ZrTi3O2S2 (P3m1)

ZrTi3O2S2 was modelled from ZrTi3C2S2 (P3m1) by replacing C by O.

Structure relaxed by r2SCAN in our DFT code. Relaxed separately: the hybrid HSE06 (our DFT code), PBEsol (our DFT code) and the machine-learned potential SevenNet-0.

Computing times, on virtual CPUs of a shared AMD EPYC server
Method | k-points | One run
r2SCAN (our DFT code) | 13×13×3 | 61 s on 1 CPU
PBEsol (our DFT code) | 13×13×3 | 35 s on 1 CPU
r2SCAN-L (VASP) | 13×13×3 | not given
HSE06 (our DFT code) | 11×11×3 | 94 s on 4 CPUs
HSE12s (our DFT code) | 11×11×3 | 1.7 min on 4 CPUs
SevenNet-0 | n/a | under 1 s on 1 CPU
One run is the wall time to compute the 8-atom cell from scratch, at fixed geometry with those k-points, plus any analysis of its bands, orbitals and charges, which differs between methods.

The formation energy's elemental references include the S8 molecule. HSE06 tends to make a metal's bands too wide and its moments too large, so a GGA is often nearer to measurement. The density of states is a broadened average over interpolated bands, and can be 20% or more from the value at the Fermi level itself.

The crystal is trigonal, P3m1 (No. 156), with a = 3.219 Å, c = 11.455 Å. Its sites are O 1c (2/3, 1/3, 0.4048), 1c (2/3, 1/3, 0.8836); S 1a (0, 0, 0.6429), 1b (1/3, 2/3, 0.1683); Ti 1a (0, 0, 0.3136), 1b (1/3, 2/3, 0.4950), 1b (1/3, 2/3, 0.7815); Zr 1a (0, 0, 0.0101).

At 0 K, PBEsol finds an imaginary vibration in a supercell of 400 atoms, which may only come from too few k-points.

Property | Method and value
Formation energy (eV/atom) | r2SCAN gives −1.986, HSE06 gives −1.847, PBEsol gives −1.967, SevenNet-0 gives −1.800
Volume per atom (Å³) | r2SCAN gives 12.85, HSE06 gives 12.60, PBEsol gives 12.44, SevenNet-0 gives 13.04
Bulk modulus (GPa) | PBEsol gives 181
Density of states at E_F (states/eV per atom) | r2SCAN gives 0.66, HSE06 gives 0.50, PBEsol gives 0.67
Shear modulus (GPa) | PBEsol gives 79
Debye temperature from elasticity (K) | PBEsol gives 542
Highest phonon at Γ (cm⁻¹) | PBEsol gives 457, SevenNet-0 gives 367

It has no band gap in r2SCAN, and the states at the Fermi level are mainly Ti d. It has none in HSE06 or HSE12s either.